Relaxed structures: AuSn4

A uniaxial stress strained AuSn4 along [010]. Positive strain is tensile. The atoms and the rest of the lattice relaxed, so that the only stress is the imposed one.

AuSn4 (Ccce), relaxed in LDA (SIESTA):
{"group": "Ccce", "origin": 2, "cell": {"a": 6.479, "b": 11.659, "c": 6.524}, "sites": [["Au", "4b", 0, 0.25, 0.75], ["Sn", "16i", 0.1619, 0.1192, 0.084]]}

AuSn4 (Ccce), +1% uniaxial strain along [010], relaxed in r2SCAN (VASP):
{"group": "Ccce", "origin": 2, "cell": {"a": 6.469, "b": 12.157, "c": 6.518}, "sites": [["Au", "4b", 0, 0.25, 0.75], ["Sn", "16i", 0.1681, 0.1183, 0.0829]]}

AuSn4 (Ccce), +1% uniaxial strain along [010], relaxed in PBEsol (VASP):
{"group": "Ccce", "origin": 2, "cell": {"a": 6.462, "b": 11.89, "c": 6.496}, "sites": [["Au", "4b", 0, 0.25, 0.75], ["Sn", "16i", 0.1645, 0.1191, 0.0822]]}

AuSn4 (Ccce), +1% uniaxial strain along [010], relaxed in LDA (SIESTA):
{"group": "Ccce", "origin": 2, "cell": {"a": 6.452, "b": 11.771, "c": 6.502}, "sites": [["Au", "4b", 0, 0.25, 0.75], ["Sn", "16i", 0.1631, 0.1188, 0.0834]]}

AuSn4 (Ccce), +2% uniaxial strain along [010], relaxed in r2SCAN (VASP):
{"group": "Ccce", "origin": 2, "cell": {"a": 6.451, "b": 12.277, "c": 6.499}, "sites": [["Au", "4b", 0, 0.25, 0.75], ["Sn", "16i", 0.1695, 0.1179, 0.0821]]}

AuSn4 (Ccce), +2% uniaxial strain along [010], relaxed in PBEsol (VASP):
{"group": "Ccce", "origin": 2, "cell": {"a": 6.437, "b": 12.008, "c": 6.476}, "sites": [["Au", "4b", 0, 0.25, 0.75], ["Sn", "16i", 0.1658, 0.1187, 0.0817]]}

AuSn4 (Ccce), +2% uniaxial strain along [010], relaxed in LDA (SIESTA):
{"group": "Ccce", "origin": 2, "cell": {"a": 6.427, "b": 11.888, "c": 6.479}, "sites": [["Au", "4b", 0, 0.25, 0.75], ["Sn", "16i", 0.1645, 0.1185, 0.0828]]}

AuSn4 (Ccce), +3% uniaxial strain along [010], relaxed in r2SCAN (VASP):
{"group": "Ccce", "origin": 2, "cell": {"a": 6.436, "b": 12.398, "c": 6.478}, "sites": [["Au", "4b", 0, 0.25, 0.75], ["Sn", "16i", 0.171, 0.1177, 0.0814]]}

AuSn4 (Ccce), +3% uniaxial strain along [010], relaxed in PBEsol (VASP):
{"group": "Ccce", "origin": 2, "cell": {"a": 6.42, "b": 12.126, "c": 6.455}, "sites": [["Au", "4b", 0, 0.25, 0.75], ["Sn", "16i", 0.1671, 0.1184, 0.0808]]}

AuSn4 (Ccce), +3% uniaxial strain along [010], relaxed in LDA (SIESTA):
{"group": "Ccce", "origin": 2, "cell": {"a": 6.405, "b": 12.005, "c": 6.458}, "sites": [["Au", "4b", 0, 0.25, 0.75], ["Sn", "16i", 0.1658, 0.1182, 0.0821]]}

AuSn4 (Ccce), +3% uniaxial strain along [010], other dimensions held, relaxed in r2SCAN (VASP):
{"group": "Ccce", "origin": 2, "cell": {"a": 6.492, "b": 12.398, "c": 6.536}, "sites": [["Au", "4b", 0, 0.25, 0.75], ["Sn", "16i", 0.1711, 0.1184, 0.0819]]}

AuSn4 (Ccce), +3% uniaxial strain along [010], other dimensions held, relaxed in PBEsol (VASP):
{"group": "Ccce", "origin": 2, "cell": {"a": 6.488, "b": 12.126, "c": 6.52}, "sites": [["Au", "4b", 0, 0.25, 0.75], ["Sn", "16i", 0.1669, 0.1195, 0.0816]]}

AuSn4 (Ccce), +3% uniaxial strain along [010], other dimensions held, relaxed in LDA (SIESTA):
{"group": "Ccce", "origin": 2, "cell": {"a": 6.481, "b": 12.005, "c": 6.524}, "sites": [["Au", "4b", 0, 0.25, 0.75], ["Sn", "16i", 0.1656, 0.1192, 0.0827]]}
